Relaxed structures: ZrVP

Biaxial strain was applied to ZrVP in the (100) plane. Positive strain is tensile. The atoms and the rest of the lattice relaxed, so that the only stress is the imposed one.

ZrVP (Pnma), -0.5% biaxial strain in the (100) plane, relaxed in r2SCAN (VASP):
{"group": "Pnma", "cell": {"a": 6.633, "b": 3.498, "c": 7.856}, "sites": [["P", "4c", 0.2389, 0.75, 0.6365], ["V", "4c", 0.128, 0.25, 0.4426], ["Zr", "4c", 0.0401, 0.25, 0.8308]]}

ZrVP (Pnma), -0.5% biaxial strain in the (100) plane, relaxed in PBEsol (GPAW):
{"group": "Pnma", "cell": {"a": 6.591, "b": 3.468, "c": 7.788}, "sites": [["P", "4c", 0.2383, 0.75, 0.6366], ["V", "4c", 0.129, 0.25, 0.4416], ["Zr", "4c", 0.0384, 0.25, 0.8304]]}

ZrVP (Pnma), -1% biaxial strain in the (100) plane, relaxed in r2SCAN (VASP):
{"group": "Pnma", "cell": {"a": 6.658, "b": 3.48, "c": 7.817}, "sites": [["P", "4c", 0.2388, 0.75, 0.6364], ["V", "4c", 0.1279, 0.25, 0.4422], ["Zr", "4c", 0.0398, 0.25, 0.8308]]}

ZrVP (Pnma), -1% biaxial strain in the (100) plane, relaxed in PBEsol (GPAW):
{"group": "Pnma", "cell": {"a": 6.617, "b": 3.451, "c": 7.749}, "sites": [["P", "4c", 0.2383, 0.75, 0.6364], ["V", "4c", 0.1287, 0.25, 0.4412], ["Zr", "4c", 0.0382, 0.25, 0.8305]]}

ZrVP (Pnma), -1.5% biaxial strain in the (100) plane, relaxed in r2SCAN (VASP):
{"group": "Pnma", "cell": {"a": 6.684, "b": 3.463, "c": 7.777}, "sites": [["P", "4c", 0.2388, 0.75, 0.6362], ["V", "4c", 0.1277, 0.25, 0.4419], ["Zr", "4c", 0.0395, 0.25, 0.8309]]}

ZrVP (Pnma), -1.5% biaxial strain in the (100) plane, relaxed in PBEsol (GPAW):
{"group": "Pnma", "cell": {"a": 6.644, "b": 3.433, "c": 7.709}, "sites": [["P", "4c", 0.2384, 0.75, 0.6363], ["V", "4c", 0.1284, 0.25, 0.4409], ["Zr", "4c", 0.038, 0.25, 0.8306]]}

ZrVP (Pnma), -1.5% biaxial strain in the (100) plane, other dimensions held, relaxed in r2SCAN (VASP):
{"group": "Pnma", "cell": {"a": 6.609, "b": 3.463, "c": 7.777}, "sites": [["P", "4c", 0.2389, 0.75, 0.6363], ["V", "4c", 0.1282, 0.25, 0.442], ["Zr", "4c", 0.0398, 0.25, 0.8309]]}

ZrVP (Pnma), -1.5% biaxial strain in the (100) plane, other dimensions held, relaxed in PBEsol (GPAW):
{"group": "Pnma", "cell": {"a": 6.566, "b": 3.433, "c": 7.709}, "sites": [["P", "4c", 0.2384, 0.75, 0.6363], ["V", "4c", 0.129, 0.25, 0.4411], ["Zr", "4c", 0.0383, 0.25, 0.8306]]}
